Relaxed structures: Al4PAs2Sb

In Al4PAs2Sb, one Sb atom in 4 was replaced by Si, Ge or Te. All runs used one cell of 32 atoms, in which the atoms and the lattice relaxed.

Si substituting for Sb in Al4PAs2Sb (R3m), 1 in 4, spin-polarized, relaxed in PBEsol (VASP):
{"group": "R3m", "cell": {"a": 8.041, "c": 39.998}, "sites": [["Al", "3a", 0, 0, 0.0043], ["Al", "3a", 0, 0, 0.2473], ["Al", "3a", 0, 0, 0.5007], ["Al", "3a", 0, 0, 0.7512], ["Al", "9b", 0.0003, 0.5001, 0.5008], ["Al", "9b", 0.0272, 0.5136, 0.0035], ["Al", "9b", 0.1672, 0.3344, 0.0857], ["Al", "9b", 0.1675, 0.335, 0.5772], ["As", "3a", 0, 0, 0.0655], ["As", "3a", 0, 0, 0.813], ["As", "9b", 0.0001, 0.5001, 0.8137], ["As", "9b", 0.0016, 0.5008, 0.0647], ["P", "3a", 0, 0, 0.56], ["P", "9b", 0.1676, 0.3353, 0.8935], ["Sb", "9b", 0.0062, 0.5031, 0.3105], ["Si", "3a", 0, 0, 0.3088]]}

Ge substituting for Sb in Al4PAs2Sb (R3m), 1 in 4, spin-polarized, relaxed in PBEsol (VASP):
{"group": "R3m", "cell": {"a": 8.047, "c": 40.01}, "sites": [["Al", "3a", 0, 0, 0.2487], ["Al", "3a", 0, 0, 0.4992], ["Al", "3a", 0, 0, 0.7532], ["Al", "3a", 0, 0, 0.9957], ["Al", "9b", 0.001, 0.5005, 0.2476], ["Al", "9b", 0.0016, 0.5008, 0.7561], ["Al", "9b", 0.1668, 0.3337, 0.8325], ["Al", "9b", 0.1789, 0.3579, 0.3298], ["As", "3a", 0, 0, 0.1869], ["As", "3a", 0, 0, 0.9345], ["As", "9b", 0.1667, 0.3334, 0.5196], ["As", "9b", 0.1674, 0.3347, 0.2685], ["Ge", "3a", 0, 0, 0.6914], ["P", "3a", 0, 0, 0.44], ["P", "9b", 0.0016, 0.5008, 0.4399], ["Sb", "9b", 0.1694, 0.3387, 0.0228]]}

Te substituting for Sb in Al4PAs2Sb (R3m), 1 in 4, relaxed in PBEsol (VASP):
{"group": "R3m", "cell": {"a": 8.135, "c": 39.72}, "sites": [["Al", "3a", 0, 0, 0.005], ["Al", "3a", 0, 0, 0.2406], ["Al", "3a", 0, 0, 0.5004], ["Al", "3a", 0, 0, 0.7523], ["Al", "9b", 0.0007, 0.5003, 0.7526], ["Al", "9b", 0.0013, 0.5007, 0.2424], ["Al", "9b", 0.1668, 0.3336, 0.8338], ["Al", "9b", 0.1724, 0.3449, 0.3379], ["As", "3a", 0, 0, 0.0663], ["As", "3a", 0, 0, 0.8142], ["As", "9b", 0.0014, 0.5007, 0.0659], ["As", "9b", 0.1667, 0.3335, 0.1476], ["P", "3a", 0, 0, 0.56], ["P", "9b", 0.0005, 0.5003, 0.5603], ["Sb", "9b", 0.1689, 0.3378, 0.6429], ["Te", "3a", 0, 0, 0.3106]]}
